Relaxed structures: La2O3

One point defect at a time was put into La2O3: O interstitial; H interstitial; Li interstitial. The perfect cell has 30 atoms. Its lattice was held, and the atoms relaxed.

A neutral O interstitial in La2O3 (P-3m1), 30-atom cell, relaxed in r2SCAN:
{"group": "C2/m", "cell": {"a": 6.817, "b": 11.806, "c": 12.25, "beta": 90.0}, "sites": [["La", "4i", 0.1609, 0.5, 0.6191], ["La", "4i", 0.1672, 0.5, 0.1285], ["La", "8j", 0.1602, 0.1655, 0.6191], ["La", "8j", 0.1826, 0.1724, 0.1307], ["O", "2c", 0, 0, 0.5], ["O", "4g", 0, 0.3312, 0], ["O", "4h", 0, 0.3329, 0.5], ["O", "4i", 0.0898, 0, 0.0316], ["O", "4i", 0.1553, 0.5, 0.8141], ["O", "4i", 0.1712, 0.5, 0.3294], ["O", "8j", 0.1543, 0.162, 0.8188], ["O", "8j", 0.1741, 0.1689, 0.3277]]}

A neutral O interstitial in La2O3 (P-3m1), 30-atom cell, relaxed in PBEsol:
{"group": "C2/m", "cell": {"a": 6.766, "b": 11.718, "c": 12.08, "beta": 90.0}, "sites": [["La", "4i", 0.1613, 0.5, 0.6185], ["La", "4i", 0.1669, 0.5, 0.1284], ["La", "8j", 0.1604, 0.1655, 0.6184], ["La", "8j", 0.1823, 0.1726, 0.1307], ["O", "2c", 0, 0, 0.5], ["O", "4g", 0, 0.3312, 0], ["O", "4h", 0, 0.3331, 0.5], ["O", "4i", 0.0896, 0, 0.0324], ["O", "4i", 0.1561, 0.5, 0.8143], ["O", "4i", 0.1707, 0.5, 0.3294], ["O", "8j", 0.1544, 0.1619, 0.8183], ["O", "8j", 0.174, 0.1689, 0.3282]]}

A neutral H interstitial in La2O3 (P-3m1), 30-atom cell, relaxed in r2SCAN:
{"group": "P31m", "cell": {"a": 6.817, "c": 12.25}, "sites": [["H", "1a", 0, 0, 0.0726], ["La", "3c", 0, 0.3348, 0.6234], ["La", "3c", 0, 0.3613, 0.129], ["La", "3c", 0, 0.6593, 0.8759], ["La", "3c", 0, 0.671, 0.3785], ["O", "1a", 0, 0, 0.4997], ["O", "1a", 0, 0, 0.9941], ["O", "2b", "1/3", "2/3", 0.0038], ["O", "2b", "1/3", "2/3", 0.5049], ["O", "3c", 0, 0.3284, 0.8259], ["O", "3c", 0, 0.3392, 0.3266], ["O", "3c", 0, 0.6662, 0.6792], ["O", "3c", 0, 0.6935, 0.1746]]}

A neutral H interstitial in La2O3 (P-3m1), 30-atom cell, relaxed in PBEsol:
{"group": "P31m", "cell": {"a": 6.766, "c": 12.08}, "sites": [["H", "1a", 0, 0, 0.075], ["La", "3c", 0, 0.3352, 0.623], ["La", "3c", 0, 0.3617, 0.1285], ["La", "3c", 0, 0.6598, 0.8763], ["La", "3c", 0, 0.6712, 0.3788], ["O", "1a", 0, 0, 0.4991], ["O", "1a", 0, 0, 0.994], ["O", "2b", "1/3", "2/3", 0.0039], ["O", "2b", "1/3", "2/3", 0.5049], ["O", "3c", 0, 0.3288, 0.8256], ["O", "3c", 0, 0.3394, 0.3262], ["O", "3c", 0, 0.6667, 0.6791], ["O", "3c", 0, 0.6938, 0.1747]]}

A neutral Li interstitial in La2O3 (P-3m1), 30-atom cell, spin-polarized, relaxed in r2SCAN:
{"group": "P31m", "cell": {"a": 6.817, "c": 12.25}, "sites": [["La", "3c", 0, 0.3422, 0.6242], ["La", "3c", 0, 0.3862, 0.1276], ["La", "3c", 0, 0.6771, 0.3783], ["La", "3c", 0, 0.6789, 0.8771], ["Li", "1a", 0, 0, 0.1339], ["O", "1a", 0, 0, 0.4911], ["O", "1a", 0, 0, 0.98], ["O", "2b", "1/3", "2/3", 0.0114], ["O", "2b", "1/3", "2/3", 0.5088], ["O", "3c", 0, 0.343, 0.8246], ["O", "3c", 0, 0.3478, 0.3272], ["O", "3c", 0, 0.6759, 0.6786], ["O", "3c", 0, 0.7225, 0.173]]}

A neutral Li interstitial in La2O3 (P-3m1), 30-atom cell, spin-polarized, relaxed in PBEsol:
{"group": "P31m", "cell": {"a": 6.766, "c": 12.08}, "sites": [["La", "3c", 0, 0.3422, 0.6238], ["La", "3c", 0, 0.3857, 0.1268], ["La", "3c", 0, 0.6768, 0.3787], ["La", "3c", 0, 0.6789, 0.8774], ["Li", "1a", 0, 0, 0.1371], ["O", "1a", 0, 0, 0.491], ["O", "1a", 0, 0, 0.9801], ["O", "2b", "1/3", "2/3", 0.0113], ["O", "2b", "1/3", "2/3", 0.5086], ["O", "3c", 0, 0.3428, 0.8245], ["O", "3c", 0, 0.347, 0.3265], ["O", "3c", 0, 0.6757, 0.6785], ["O", "3c", 0, 0.7204, 0.1735]]}
